Computed properties of Ta4C2SiGe (P-6m2)

The starting structure is a calculated one from the Open Quantum Materials Database.

How was it computed?
We optimised the atoms and lattice with plane-wave r2SCAN in our DFT code, keeping the symmetry. For comparison we relaxed it with the hybrid HSE06 (our DFT code) and PBEsol (our DFT code).

Computing times, on virtual CPUs of a shared AMD EPYC server
Method | k-points | One run
r2SCAN (our DFT code) | 12×12×3 | 48 s on 1 CPU
r2SCAN (VASP) | 12×12×3 | not given
PBEsol (our DFT code) | 12×12×3 | 19 s on 1 CPU
rSCAN (VASP) | 12×12×3 | not given
TM (VASP) | 12×12×3 | not given
HSE06 (our DFT code) | 10×10×3 | 46 s on 4 CPUs
One run is the wall time to compute the 8-atom cell from scratch, at fixed geometry with those k-points, plus any analysis of its bands, orbitals and charges, which differs between methods.

The formation energy's elemental references include diamond-cubic C. The resistivity is only the part that phonons cause in a perfect, ordered crystal, by the Boltzmann equation with harmonic phonons and no thermal expansion. In tests, half of 74 compounds measured 1.1 to 2 times r2SCAN's value, or 1.2 to 2.1 times PBEsol's, in part from their defects. A quarter measured more, carbides often several times as much, and a few about a third less than was computed. Spin-orbit coupling is left out, and can matter with Ta: in tests with Ta, W, Re, Ir and Pt, leaving it out put the resistivity 4 to 36% low. The mean over directions is the inverse of the mean conductivity, and is near a polycrystal's value. HSE06 tends to make a metal's bands too wide and its moments too large, so a GGA is often nearer to measurement.

Where are the atoms?
The crystal is hexagonal (P-6m2). Its primitive cell in extended XYZ format, in Å:
8
Lattice="3.2412 0 0 -1.6206 2.807 0 0 0 12.254" pbc="T T T"
C 1.621 0.936 3.091
C 1.621 0.936 9.163
Si 0 1.871 6.127
Ge 0 0 0
Ta 0 0 4.272
Ta 0 0 7.982
Ta 0 1.871 1.935
Ta 0 1.871 10.319

What is known of its stability?
At 0 K, PBEsol finds no imaginary vibration in a supercell of 400 atoms.

What does the calculation predict?
Method | Formation energy (eV/atom) | Volume per atom (Å³) | Resistivity from phonons at 300 K (mean over directions), in μΩ cm | Bulk modulus (GPa)
r2SCAN | −0.576 | 13.94 | n/a | n/a
HSE06 | −0.618 | 13.86 | n/a | 233
PBEsol | −0.594 | 13.73 | 17.6 | 231

It has no band gap in r2SCAN, and the states at the Fermi level are mainly Ta d. It has none in HSE06 either.